Crystal record: Ba6STe3Se2 (C2)

Ba6STe3Se2 was derived from Ba6SSe5 (C2/m) by replacing 60% of the Se by Te in an ordered pattern.

Our DFT code relaxed the cell in r2SCAN, with our DFT code's soft PAW datasets, plane waves to 500 eV, Gaussian smearing of 0.02 eV. That geometry also served for the hybrid HSE06 (VASP). A copy was also relaxed with PBEsol (our DFT code).

Computing times, on virtual CPUs of a shared AMD EPYC server
Method | k-points | One run
r2SCAN (our DFT code) | 4×4×3 | 2.2 min on 1 CPU
PBEsol (our DFT code) | 4×4×3 | 76 s on 1 CPU
MN15-L (VASP) | 4×4×3 | not given
r2SCAN+D3(BJ) (our DFT code) | 4×4×3 | 50 s on 2 CPUs
HISS (our DFT code) | 2×2×2 | 92 s on 1 CPU
HSE06 (VASP) | 2×2×2 | not given
One run is the wall time to compute the 12-atom cell from scratch, at fixed geometry with those k-points, plus any analysis of its bands, orbitals and charges, which differs between methods.

Spin-orbit coupling is left out of the properties listed below, though the crystal holds Te. The formation energy's elemental references include the S8 molecule.

Property | Method and value
Band gap (eV) | r2SCAN gives 2.10, HSE06 gives 2.50, PBEsol gives 1.56
Formation energy (eV/atom) | r2SCAN gives −2.237, PBEsol gives −1.922
Volume per atom (Å³) | r2SCAN gives 39.71, PBEsol gives 37.81
Mean static permittivity | r2SCAN gives 13.2, PBEsol gives 14.7
Bulk modulus (GPa) | PBEsol gives 36

In r2SCAN the gap is indirect; the valence edge is mainly Te p; the conduction edge is mainly Ba d.

At 0 K, r2SCAN finds no imaginary vibration at the zone centre. Its r2SCAN energy of mixing from Ba6SSe5 and Ba6STe5 in the C2/m structure is +13 meV/atom.

The crystal is monoclinic (C2). Its primitive cell in extended XYZ format, in Å:
12
Lattice="4.1827 -7.2377 -0.0044 4.1827 7.2377 -0.0044 -2.7953 0 7.8729" pbc="T T T"
S 2.785 -0.009 3.932
Te 4.183 -7.193 -0.004
Te 4.183 2.428 -0.004
Te 2.785 -4.861 3.932
Se 4.183 -2.439 -0.004
Se 2.785 4.832 3.932
Ba 0.122 -0.139 5.832
Ba 5.448 -0.139 2.032
Ba 4.112 -2.307 5.853
Ba 1.456 2.449 2.032
Ba 1.458 -2.307 2.011
Ba 4.114 2.449 5.832